Relaxed structures: Sc2O3

In Sc2O3, one Sc atom in 18 (site 2 of 3) was replaced by Ti, Y or Cd. All runs used one cell of 45 atoms, in which the atoms and the lattice relaxed.

Sc2O3 (C2/m), relaxed in r2SCAN:
{"group": "C2/m", "cell": {"a": 13.243, "b": 3.192, "c": 7.995, "beta": 100.61}, "sites": [["O", "2a", 0, 0, 0], ["O", "4i", 0.0329, 0, 0.6586], ["O", "4i", 0.1259, 0.5, 0.2793], ["O", "4i", 0.1737, 0.5, 0.965], ["O", "4i", 0.2092, 0.5, 0.6214], ["Sc", "4i", 0.0311, 0.5, 0.816], ["Sc", "4i", 0.1358, 0, 0.4867], ["Sc", "4i", 0.1917, 0, 0.1365]]}

Ti substituting for Sc (site 2 of 3) in Sc2O3 (C2/m), 1 in 18, spin-polarized, relaxed in r2SCAN:
45
Lattice="-1.4488 0 7.8402 6.6192 -4.7745 0.0169 6.6192 4.7745 0.0169" pbc="T T T"
O 0.035 0 0.022
O 6.655 1.592 0.039
O 4.248 0.042 0.28
O 10.867 1.55 0.297
O 10.89 -1.591 0.357
Sc 2.324 0.029 1.068
Sc 8.943 1.562 1.085
Ti 9.009 -1.591 1.159
Sc 5.932 -3.183 1.435
Sc 5.932 0 1.435
Sc 5.949 3.183 1.491
O 7.892 -3.13 2.179
O 7.892 -0.053 2.179
O 7.885 3.183 2.228
O 5.663 -1.591 2.662
O 12.331 0.022 2.725
O 5.712 1.569 2.708
O 9.961 -1.591 2.969
O 3.284 0.013 2.978
O 9.903 1.579 2.995
Sc 7.713 -1.591 3.782
Sc 1.109 -0.003 3.83
Sc 7.728 1.594 3.847
Sc 4.065 -1.591 4.025
Sc 4.091 1.585 4.046
Sc 10.711 0.006 4.062
O 1.889 -1.591 4.889
O 8.484 -0.012 4.893
O 1.865 1.604 4.876
O 6.085 -1.591 5.145
O -0.502 -0.007 5.178
O 6.118 1.599 5.195
O 3.91 -3.208 5.653
O 3.91 0.025 5.653
O 3.907 3.183 5.68
Sc 5.851 -3.171 6.401
Sc 5.851 -0.012 6.401
Sc 5.861 3.183 6.44
Sc 2.863 -1.591 6.803
Sc 9.421 -0.022 6.791
Sc 2.802 1.614 6.774
O 7.497 -3.094 7.609
O 0.919 -1.591 7.579
O 7.497 -0.089 7.609
O 5.042 -1.591 7.791

Ti substituting for Sc (site 2 of 3) in Sc2O3 (C2/m), 1 in 18, spin-polarized, relaxed in PBEsol:
45
Lattice="-1.4407 0 7.8075 6.5745 -4.7503 0.0153 6.5745 4.7503 0.0153" pbc="T T T"
O 0.047 0.001 0.025
O 6.621 1.582 0.041
O 4.215 0.049 0.276
O 10.789 1.534 0.292
O 10.815 -1.583 0.361
Sc 2.305 0.037 1.063
Sc 8.879 1.547 1.078
Ti 8.962 -1.583 1.166
Sc 5.89 -3.165 1.423
Sc 5.89 -0.002 1.423
Sc 5.918 3.167 1.487
O 7.85 -3.096 2.164
O 7.85 -0.07 2.164
O 7.843 3.167 2.217
O 5.626 -1.583 2.648
O 12.264 0.026 2.714
O 5.69 1.558 2.699
O 9.901 -1.583 2.948
O 3.259 0.016 2.968
O 9.834 1.567 2.983
Sc 7.647 -1.583 3.756
Sc 1.103 -0.001 3.808
Sc 7.678 1.584 3.823
Sc 4.033 -1.583 4.012
Sc 10.647 0.006 4.05
Sc 4.073 1.577 4.034
O 1.869 -1.583 4.873
O 8.416 -0.014 4.876
O 1.841 1.598 4.86
O 6.02 -1.583 5.113
O -0.511 -0.007 5.152
O 6.064 1.59 5.167
O 3.873 -3.196 5.63
O 3.873 0.03 5.63
O 3.873 3.167 5.657
Sc 5.808 -3.154 6.369
Sc 5.808 -0.013 6.369
Sc 5.826 3.167 6.411
Sc 2.778 1.608 6.739
Sc 2.843 -1.583 6.776
Sc 9.353 -0.025 6.754
O 0.915 -1.583 7.549
O 7.442 -3.054 7.578
O 7.442 -0.113 7.578
O 4.991 -1.583 7.751

Y substituting for Sc (site 2 of 3) in Sc2O3 (C2/m), 1 in 18, relaxed in r2SCAN:
45
Lattice="-1.4853 0 7.9051 6.6408 -4.8153 -0.0099 6.6408 4.8153 -0.0099" pbc="T T T"
O 6.703 -1.605 0.028
O 10.951 -1.605 0.206
O 4.302 -0.034 0.27
O 10.943 1.639 0.26
Y 8.921 -1.605 1.06
Sc 2.361 -0.034 1.077
Sc 9.001 1.639 1.067
Sc 5.971 3.21 1.405
Sc 5.929 -3.227 1.483
Sc 5.929 0.016 1.483
O 7.871 -3.32 2.221
O 7.871 0.109 2.221
O 7.908 3.21 2.181
O 5.748 -1.605 2.721
O 12.302 -0.037 2.66
O 5.662 1.642 2.67
O 3.345 -0.014 2.978
O 9.986 1.619 2.968
O 9.903 -1.605 3.069
Sc 1.068 -0.004 3.838
Sc 7.709 1.609 3.828
Sc 7.733 -1.605 3.918
Sc 10.715 0 4.047
Sc 4.092 -1.605 4.054
Sc 4.074 1.605 4.057
O 1.845 -1.605 4.895
O 8.508 0.019 4.896
O 1.867 1.586 4.906
O 6.118 -1.605 5.24
O -0.558 0.005 5.188
O 6.083 1.6 5.178
O 3.895 -3.192 5.692
O 3.895 -0.018 5.692
O 3.904 3.21 5.687
Sc 5.828 -3.23 6.45
Sc 5.828 0.019 6.45
Sc 5.834 3.21 6.415
Sc 2.789 -1.605 6.801
Sc 9.478 0.022 6.809
Sc 2.837 1.583 6.819
O 0.86 -1.605 7.615
O 7.531 0.112 7.557
O 0.89 1.493 7.567
O 11.762 0.001 7.861
O 5.121 1.604 7.871

Y substituting for Sc (site 2 of 3) in Sc2O3 (C2/m), 1 in 18, relaxed in PBEsol:
45
Lattice="-1.477 0 7.8682 6.5967 -4.7947 -0.0112 6.5967 4.7947 -0.0112" pbc="T T T"
O 6.657 -1.598 0.026
O 10.878 -1.598 0.203
O 4.273 -0.033 0.266
O 10.87 1.631 0.254
Y 8.86 -1.598 1.052
Sc 2.344 -0.033 1.071
Sc 8.941 1.631 1.06
Sc 5.933 3.196 1.398
Sc 5.887 -3.213 1.479
Sc 5.887 0.017 1.479
O 7.826 -3.305 2.208
O 7.826 0.109 2.208
O 7.863 3.196 2.171
O 5.72 -1.598 2.712
O 12.231 -0.038 2.651
O 5.634 1.636 2.662
O 9.927 1.612 2.949
O 3.331 -0.014 2.96
O 9.838 -1.598 3.051
Sc 1.057 -0.005 3.814
Sc 7.654 1.603 3.803
Sc 7.68 -1.598 3.893
Sc 4.067 -1.598 4.039
Sc 10.643 0 4.031
Sc 4.046 1.598 4.042
O 1.829 -1.598 4.871
O 8.446 0.02 4.87
O 1.849 1.578 4.882
O 6.066 -1.598 5.211
O -0.564 0.005 5.162
O 6.033 1.593 5.15
O 3.86 -3.18 5.662
O 3.86 -0.017 5.662
O 3.869 3.196 5.66
Sc 5.786 -3.215 6.419
Sc 5.786 0.018 6.419
Sc 5.794 3.196 6.381
Sc 2.77 -1.598 6.768
Sc 9.414 0.021 6.776
Sc 2.817 1.577 6.787
O 7.481 0.11 7.52
O 0.884 1.488 7.531
O 0.853 -1.598 7.579
O 11.683 0.001 7.824
O 5.086 1.597 7.835

Cd substituting for Sc (site 2 of 3) in Sc2O3 (C2/m), 1 in 18, spin-polarized, relaxed in r2SCAN:
45
Lattice="-1.4659 0 7.894 6.6655 -4.7964 0.0111 6.6655 4.7964 0.0111" pbc="T T T"
O 0.031 -0.007 0.001
O 6.697 1.606 0.012
O 11.057 -1.599 0.21
O 4.301 0.023 0.287
O 10.967 1.576 0.298
Sc 2.362 0.016 1.079
Sc 9.028 1.582 1.09
Cd 9.077 -1.599 1.166
Sc 6.035 3.198 1.441
Sc 5.97 -3.206 1.464
Sc 5.97 0.008 1.464
O 7.938 3.198 2.243
O 7.875 -3.299 2.278
O 7.875 0.101 2.278
O 5.734 -1.599 2.693
O 12.332 -0.028 2.685
O 5.666 1.627 2.674
O 3.336 -0.006 2.999
O 10.002 1.605 3.01
O 9.947 -1.599 3.185
Sc 7.757 -1.599 3.841
Sc 1.111 -0.005 3.854
Sc 7.776 1.604 3.865
Sc 4.096 -1.599 4.052
Sc 10.807 0.03 4.097
Sc 4.142 1.568 4.086
O 1.9 -1.599 4.933
O 8.538 0 4.918
O 1.872 1.599 4.907
O 6.138 -1.599 5.2
O -0.528 0.002 5.184
O 6.137 1.597 5.195
O 3.933 -3.217 5.686
O 3.933 0.02 5.686
O 3.954 3.198 5.704
Sc 5.92 3.198 6.448
Sc 5.877 -3.188 6.453
Sc 5.877 -0.01 6.453
Sc 9.477 0.021 6.797
Sc 2.811 1.577 6.786
Sc 2.887 -1.599 6.861
O 0.915 -1.599 7.641
O 7.555 0.068 7.566
O 0.89 1.531 7.555
O 5.057 -1.599 7.829

Cd substituting for Sc (site 2 of 3) in Sc2O3 (C2/m), 1 in 18, spin-polarized, relaxed in PBEsol:
45
Lattice="-1.4603 0 7.8636 6.6203 -4.7748 0.0073 6.6203 4.7748 0.0073" pbc="T T T"
O 0.033 -0.003 0.002
O 6.653 1.595 0.01
O 10.987 -1.592 0.198
O 4.271 0.023 0.283
O 10.892 1.568 0.29
Sc 2.345 0.017 1.073
Sc 8.965 1.575 1.081
Cd 9.017 -1.592 1.158
Sc 5.987 3.183 1.431
Sc 5.93 -3.193 1.457
Sc 5.93 0.009 1.457
O 7.891 3.183 2.228
O 7.828 -3.29 2.266
O 7.828 0.107 2.266
O 5.708 -1.592 2.682
O 12.262 -0.028 2.675
O 5.642 1.62 2.668
O 3.322 -0.008 2.981
O 9.943 1.599 2.989
O 9.881 -1.592 3.169
Sc 7.711 -1.592 3.815
Sc 1.089 -0.006 3.831
Sc 7.71 1.598 3.839
Sc 4.074 -1.592 4.04
Sc 10.727 0.025 4.079
Sc 4.107 1.567 4.071
O 1.876 -1.592 4.91
O 8.472 0.004 4.896
O 1.851 1.588 4.889
O 6.085 -1.592 5.17
O -0.539 0.001 5.163
O 6.082 1.59 5.17
O 3.895 -3.199 5.661
O 3.895 0.016 5.661
O 3.918 3.183 5.681
Sc 5.833 -3.172 6.422
Sc 5.833 -0.011 6.422
Sc 5.873 3.183 6.42
Sc 2.864 -1.592 6.831
Sc 9.413 0.018 6.768
Sc 2.792 1.574 6.76
O 7.499 0.068 7.533
O 0.878 1.524 7.526
O 0.905 -1.592 7.611
O 5.012 -1.592 7.79
